Relaxed structures: ScAlN2

In ScAlN2, every Sc atom was replaced by Y or In. Each began in the structure of ScAlN2, and the atoms and the lattice relaxed within its symmetry.

YAlN2 (R-3m), held on the lattice of ScAlN2, relaxed in PBE (VASP):
{"group": "R-3m", "cell": {"a": 3.057, "c": 14.824}, "sites": [["Al", "3a", 0, 0, 0], ["N", "6c", 0, 0, 0.2624], ["Y", "3b", 0, 0, 0.5]]}
